Crystal record: YRh2B2 (Fddd)

This crystal was derived from CaRh2B2 (Fddd) by replacing Ca by Y.

We optimised the atoms and lattice with plane-wave r2SCAN in our DFT code, keeping the symmetry. We then ran the hybrid HSE06 (our DFT code) on the result. For comparison we relaxed it with PBEsol (our DFT code) and the machine-learned potential PET-OMAD-S.

Computing times, on virtual CPUs of a shared AMD EPYC server
Method | k-points | One run
r2SCAN (our DFT code) | 8×8×8 | 1.8 min on 1 CPU
PBEsol (our DFT code) | 8×8×8 | 58 s on 1 CPU
OFR2 (VASP) | 8×8×8 | not given
LAK (VASP) | 8×8×8 | not given
HSE06 (our DFT code) | 8×8×8 | 98 s on 12 CPUs
PET-OMAD-S | n/a | under 1 s on 1 CPU
PBEsol+DMFT (w2dynamics) | 8×8×8 | not given
One run is the wall time to compute the 10-atom cell from scratch, at fixed geometry with those k-points, plus any analysis of its bands, orbitals and charges, which differs between methods. DMFT's k-points and times are for primitive cells, which can have fewer atoms, and one run covers its bands and all the iterations of its loop.

HSE06 tends to make a metal's bands too wide and its moments too large, so a GGA is often nearer to measurement. The density of states is a broadened average over interpolated bands, and can be 20% or more from the value at the Fermi level itself.

The crystal is orthorhombic (Fddd). Its primitive cell in POSCAR format:
YRh2B2
1.0
0 4.5723 5.0416
3.0908 0 5.0416
3.0908 4.5723 0
B Y Rh
4 2 4
Direct
0.0653 0.4347 0.0653
0.1847 0.8153 0.1847
0.4347 0.0653 0.4347
0.8153 0.1847 0.8153
0.75 0.75 0.75
0.5 0.5 0.5
0.1167 0.1167 0.3833
0.1333 0.1333 0.8667
0.3833 0.3833 0.1167
0.8667 0.8667 0.1333

Property | r2SCAN | HSE06 | PBEsol | PET-OMAD-S
Formation energy (eV/atom) | −0.770 | n/a | −0.696 | −0.705
Volume per atom (Å³) | 14.25 | n/a | 14.00 | 13.96
Bulk modulus (GPa) | n/a | n/a | 188 | 179
Density of states at E_F (states/eV per atom) | 0.39 | 0.32 | 0.43 | n/a
Shear modulus (GPa) | n/a | n/a | 42 | 24
Debye temperature from elasticity (K) | n/a | n/a | 329 | 253
Highest phonon at Γ (cm⁻¹) | n/a | n/a | 816 | 794

It has no band gap in r2SCAN, and the states at the Fermi level are mainly Rh d and Y d. It has none in HSE06 either. Dynamical mean-field theory (PBEsol+DMFT in w2dynamics; U = 4.5 eV and J = 0.67 eV on Rh d) describes the paramagnet at 600 K. Such results depend on U and J. The paramagnet is a Fermi liquid. It has a mass enhancement of 1.0 and no large unscreened d moment.

At 0 K, PBEsol in the program VASP finds no imaginary vibration at the zone centre.